Computed properties of Y2AgCu (P4/mmm)

Y2AgCu was built from Y2AuCu (P4/mmm) by replacing Au by Ag.

r2SCAN: meta-GGA DFT, gave the structure
HSE06: hybrid DFT, relaxed for itself

Computing times, on virtual CPUs of a shared AMD EPYC server
Method | k-points | One run
r2SCAN | 8×8×11 | 40 s on 1 CPU
HSE06 | 7×7×9 | 36 s on 4 CPUs
One run is the wall time to compute the 4-atom cell from scratch, at fixed geometry with those k-points, plus any analysis of its bands, orbitals and charges, which differs between methods.

The plasma energy is the unscreened one, from the bands' slopes on the Fermi surface, which was sampled on a fine grid of its own, and not on the k-mesh. It is not the plasmon's energy, which is shifted by transitions between bands. Among metals that have been measured, Drude fits to optical data mostly come within 10% of such values for simple and noble metals. They are up to about 40% lower for transition metals and their compounds, and lower still for strongly correlated ones. The mean over directions is a root mean square. The resistivity is only the part that phonons cause in a perfect, ordered crystal, by the Boltzmann equation with harmonic phonons and no thermal expansion. In tests, half of 74 compounds measured 1.1 to 2 times r2SCAN's value, or 1.2 to 2.1 times PBEsol's, in part from their defects. A quarter measured more, carbides often several times as much, and a few about a third less than was computed. The mean over directions is the inverse of the mean conductivity, and is near a polycrystal's value. HSE06 tends to make a metal's bands too wide and its moments too large, so a GGA is often nearer to measurement.

Method | Formation energy (eV/atom) | Volume per atom (Å³) | Resistivity from phonons at 300 K (mean over directions), in μΩ cm | Drude plasma energy (mean over directions), in eV
r2SCAN | −0.272 | 22.40 | 19.8 | 5.12
HSE06 | −0.287 | 22.88 | n/a | n/a

It has no band gap in r2SCAN. It has none in HSE06 either.

At 0 K, r2SCAN finds no imaginary vibration in a supercell of 64 atoms.

The crystal is tetragonal (P4/mmm). Its primitive cell in extended XYZ format, in Å:
4
Lattice="5.0186 0 0 0 5.0186 0 0 0 3.5578" pbc="T T T"
Cu 0 0 0
Y 0 2.509 1.779
Y 2.509 0 1.779
Ag 2.509 2.509 0